Relaxed structures: BaInGaO4

In BaInGaO4, every Ba atom was replaced by Zn or Sr. Each began in the structure of BaInGaO4, and the atoms and the lattice relaxed within its symmetry.

BaInGaO4 (Imma), relaxed in HSE06 (VASP):
{"group": "Imma", "cell": {"a": 6.401, "b": 6.803, "c": 9.391}, "sites": [["Ba", "4e", 0, 0.25, 0.3681], ["Ga", "4d", 0.25, 0.25, 0.75], ["In", "4a", 0, 0, 0], ["O", "8h", 0, 0.0569, 0.7661], ["O", "8i", 0.2161, 0.25, 0.9668]]}

ZnInGaO4 (Imma), relaxed in HSE06 (VASP):
{"group": "Imma", "cell": {"a": 6.048, "b": 6.2, "c": 8.655}, "sites": [["Ga", "4d", 0.25, 0.25, 0.75], ["In", "4a", 0, 0, 0], ["O", "8h", 0, 0.0284, 0.7511], ["O", "8i", 0.2419, 0.25, 0.9799], ["Zn", "4e", 0, 0.25, 0.378]]}

ZnInGaO4 (Imma), relaxed in r2SCAN (VASP):
{"group": "Imma", "cell": {"a": 6.043, "b": 6.193, "c": 8.663}, "sites": [["Ga", "4d", 0.25, 0.25, 0.75], ["In", "4a", 0, 0, 0], ["O", "8h", 0, 0.0276, 0.7505], ["O", "8i", 0.2436, 0.25, 0.9801], ["Zn", "4e", 0, 0.25, 0.3777]]}

SrInGaO4 (Imma), relaxed in HSE06 (VASP):
{"group": "Imma", "cell": {"a": 6.326, "b": 6.634, "c": 9.214}, "sites": [["Ga", "4d", 0.25, 0.25, 0.75], ["In", "4a", 0, 0, 0], ["O", "8h", 0, 0.0495, 0.7625], ["O", "8i", 0.2216, 0.25, 0.969], ["Sr", "4e", 0, 0.25, 0.3721]]}

SrInGaO4 (Imma), relaxed in PBEsol (VASP):
{"group": "Imma", "cell": {"a": 6.307, "b": 6.635, "c": 9.237}, "sites": [["Ga", "4d", 0.25, 0.25, 0.75], ["In", "4a", 0, 0, 0], ["O", "8h", 0, 0.049, 0.7622], ["O", "8i", 0.2237, 0.25, 0.9689], ["Sr", "4e", 0, 0.25, 0.3712]]}

SrInGaO4 (Imma), relaxed in r2SCAN (VASP):
{"group": "Imma", "cell": {"a": 6.307, "b": 6.648, "c": 9.259}, "sites": [["Ga", "4d", 0.25, 0.25, 0.75], ["In", "4a", 0, 0, 0], ["O", "8h", 0, 0.0498, 0.7626], ["O", "8i", 0.223, 0.25, 0.9684], ["Sr", "4e", 0, 0.25, 0.371]]}

SrInGaO4 (Imma), held on the lattice of BaInGaO4, relaxed in HSE06 (VASP):
{"group": "Imma", "cell": {"a": 6.399, "b": 6.802, "c": 9.389}, "sites": [["Ga", "4d", 0.25, 0.25, 0.75], ["In", "4a", 0, 0, 0], ["O", "8h", 0, 0.0508, 0.7632], ["O", "8i", 0.22, 0.25, 0.9694], ["Sr", "4e", 0, 0.25, 0.372]]}

SrInGaO4 (Imma), held on the lattice of BaInGaO4, relaxed in PBEsol (VASP):
{"group": "Imma", "cell": {"a": 6.363, "b": 6.807, "c": 9.417}, "sites": [["Ga", "4d", 0.25, 0.25, 0.75], ["In", "4a", 0, 0, 0], ["O", "8h", 0, 0.0503, 0.7628], ["O", "8i", 0.2223, 0.25, 0.9694], ["Sr", "4e", 0, 0.25, 0.3707]]}

SrInGaO4 (Imma), held on the lattice of BaInGaO4, relaxed in r2SCAN (VASP):
{"group": "Imma", "cell": {"a": 6.371, "b": 6.819, "c": 9.451}, "sites": [["Ga", "4d", 0.25, 0.25, 0.75], ["In", "4a", 0, 0, 0], ["O", "8h", 0, 0.0512, 0.7633], ["O", "8i", 0.2216, 0.25, 0.9687], ["Sr", "4e", 0, 0.25, 0.3708]]}
